Relaxed structures: SrHfB2C2

One point defect at a time was put into SrHfB2C2: C vacancy; Sr vacancy; Hf vacancy. The perfect cell has 24 atoms. Its lattice was held, and the atoms relaxed.

A neutral C vacancy in SrHfB2C2 (P-3m1), 24-atom cell, relaxed in r2SCAN (VASP):
{"group": "P3m1", "cell": {"a": 5.93, "c": 8.202}, "sites": [["B", "1b", "1/3", "2/3", 0.2216], ["B", "1c", "2/3", "1/3", 0.7743], ["B", "3d", 0.1558, 0.3117, 0.7801], ["B", "3d", 0.3344, 0.1672, 0.2229], ["C", "1c", "2/3", "1/3", 0.2278], ["C", "3d", 0.1667, 0.3333, 0.2274], ["C", "3d", 0.3287, 0.1644, 0.7729], ["Hf", "1a", 0, 0, 0.0028], ["Hf", "3d", 0.0003, 0.5002, 0.9962], ["Sr", "1a", 0, 0, 0.4958], ["Sr", "3d", 0.501, 0.002, 0.5025]]}

A neutral C vacancy in SrHfB2C2 (P-3m1), 24-atom cell, relaxed in PBEsol (GPAW):
{"group": "P3m1", "cell": {"a": 5.912, "c": 8.106}, "sites": [["B", "1a", 0, 0, 0.223], ["B", "1b", "1/3", "2/3", 0.7731], ["B", "3d", 0.0008, 0.5004, 0.2245], ["B", "3d", 0.3542, 0.1771, 0.779], ["C", "1b", "1/3", "2/3", 0.2269], ["C", "3d", 0.3335, 0.1667, 0.2272], ["C", "3d", 0.5016, 0.0033, 0.7728], ["Hf", "1c", "2/3", "1/3", 0.0031], ["Hf", "3d", 0.1665, 0.3331, 0.9967], ["Sr", "1c", "2/3", "1/3", 0.4963], ["Sr", "3d", 0.1679, 0.3357, 0.5017]]}

A neutral Sr vacancy in SrHfB2C2 (P-3m1), 24-atom cell, relaxed in r2SCAN (VASP):
{"group": "P-3m1", "cell": {"a": 5.93, "c": 8.202}, "sites": [["B", "2d", "1/3", "2/3", 0.2256], ["B", "6i", 0.1647, 0.3294, 0.7751], ["C", "2d", "1/3", "2/3", 0.7705], ["C", "6i", 0.1661, 0.3323, 0.2266], ["Hf", "1a", 0, 0, 0], ["Hf", "3e", 0, 0.5, 0], ["Sr", "3f", 0, 0.5, 0.5]]}

A neutral Sr vacancy in SrHfB2C2 (P-3m1), 24-atom cell, relaxed in PBEsol (GPAW):
{"group": "P-3m1", "cell": {"a": 5.912, "c": 8.106}, "sites": [["B", "2d", "1/3", "2/3", 0.2267], ["B", "6i", 0.1648, 0.3296, 0.7736], ["C", "2d", "1/3", "2/3", 0.7711], ["C", "6i", 0.1662, 0.3325, 0.2261], ["Hf", "1a", 0, 0, 0], ["Hf", "3e", 0, 0.5, 0], ["Sr", "3f", 0, 0.5, 0.5]]}

A neutral Hf vacancy in SrHfB2C2 (P-3m1), 24-atom cell, relaxed in r2SCAN (VASP):
{"group": "P-3m1", "cell": {"a": 5.93, "c": 8.202}, "sites": [["B", "2d", "1/3", "2/3", 0.2275], ["B", "6i", 0.1644, 0.3287, 0.7815], ["C", "2d", "1/3", "2/3", 0.772], ["C", "6i", 0.1676, 0.3352, 0.22], ["Hf", "3e", 0, 0.5, 0], ["Sr", "1b", 0, 0, 0.5], ["Sr", "3f", 0, 0.5, 0.5]]}

A neutral Hf vacancy in SrHfB2C2 (P-3m1), 24-atom cell, relaxed in PBEsol (GPAW):
{"group": "P-3m1", "cell": {"a": 5.912, "c": 8.106}, "sites": [["B", "2d", "1/3", "2/3", 0.2283], ["B", "6i", 0.1643, 0.3287, 0.7805], ["C", "2d", "1/3", "2/3", 0.7727], ["C", "6i", 0.1676, 0.3352, 0.2205], ["Hf", "3e", 0, 0.5, 0], ["Sr", "1b", 0, 0, 0.5], ["Sr", "3f", 0, 0.5, 0.5]]}
